Relaxed structures: YNi5

In YNi5, a fraction x of the Ni atoms was replaced by Pt. Every composition used one cell of 6 atoms with 5 of these sites, and the atoms and the lattice relaxed.

YNi2Pt3 (Cmmm), spin-polarized, relaxed in LDA (VASP):
{"group": "Cmmm", "cell": {"a": 4.901, "b": 9.022, "c": 4.207}, "sites": [["Ni", "4f", 0.25, 0.25, 0.5], ["Pt", "2c", 0, 0.5, 0.5], ["Pt", "4i", 0, 0.3214, 0], ["Y", "2a", 0, 0, 0]]}

YNiPt4 (Cmmm), relaxed in LDA (VASP):
{"group": "Cmmm", "cell": {"a": 5.312, "b": 8.596, "c": 4.316}, "sites": [["Ni", "2c", 0, 0.5, 0.5], ["Pt", "4f", 0.25, 0.25, 0.5], ["Pt", "4i", 0, 0.3405, 0], ["Y", "2a", 0, 0, 0]]}

YPt5 (P6/mmm), relaxed in PBEsol (GPAW):
{"group": "P6/mmm", "cell": {"a": 5.276, "c": 4.415}, "sites": [["Pt", "2c", "1/3", "2/3", 0], ["Pt", "3g", 0, 0.5, 0.5], ["Y", "1a", 0, 0, 0]]}

YPt5 (P6/mmm), relaxed in LDA (VASP):
{"group": "P6/mmm", "cell": {"a": 5.249, "c": 4.393}, "sites": [["Pt", "2c", "1/3", "2/3", 0], ["Pt", "3g", 0, 0.5, 0.5], ["Y", "1a", 0, 0, 0]]}
